Relaxed structures: CdZnSeTe

In CdZnSeTe, one Se atom in 7 was replaced by Cl or As. All runs used one cell of 28 atoms, in which the atoms and the lattice relaxed.

Cl substituting for Se in CdZnSeTe (R3m), 1 in 7, relaxed in PBE (VASP):
{"group": "R3", "cell": {"a": 11.658, "c": 21.512}, "sites": [["Cd", "3a", 0, 0, 0.2909], ["Cd", "9b", 0.0487, 0.2371, 0.9563], ["Cd", "9b", 0.1327, 0.717, 0.2878], ["Cl", "3a", 0, 0, 0.6686], ["Se", "9b", 0.046, 0.2385, 0.3321], ["Se", "9b", 0.1443, 0.7159, 0.6659], ["Te", "3a", 0, 0, 0.1568], ["Te", "9b", 0.0488, 0.2393, 0.8222], ["Te", "9b", 0.1446, 0.7144, 0.1555], ["Zn", "3a", 0, 0, 0.7878], ["Zn", "9b", 0.0485, 0.2393, 0.4474], ["Zn", "9b", 0.1424, 0.7123, 0.7814]]}

As substituting for Se in CdZnSeTe (R3m), 1 in 7, relaxed in PBE (VASP):
{"group": "R3", "cell": {"a": 11.553, "c": 21.509}, "sites": [["As", "3a", 0, 0, 0.333], ["Cd", "3a", 0, 0, 0.7107], ["Cd", "9b", 0.0458, 0.8159, 0.3762], ["Cd", "9b", 0.1413, 0.4275, 0.7097], ["Se", "9b", 0.0469, 0.809, 0.0013], ["Se", "9b", 0.1443, 0.4288, 0.3343], ["Te", "3a", 0, 0, 0.8438], ["Te", "9b", 0.0479, 0.8085, 0.5103], ["Te", "9b", 0.1422, 0.4284, 0.8427], ["Zn", "3a", 0, 0, 0.2213], ["Zn", "9b", 0.0491, 0.81, 0.8865], ["Zn", "9b", 0.1435, 0.4295, 0.2193]]}
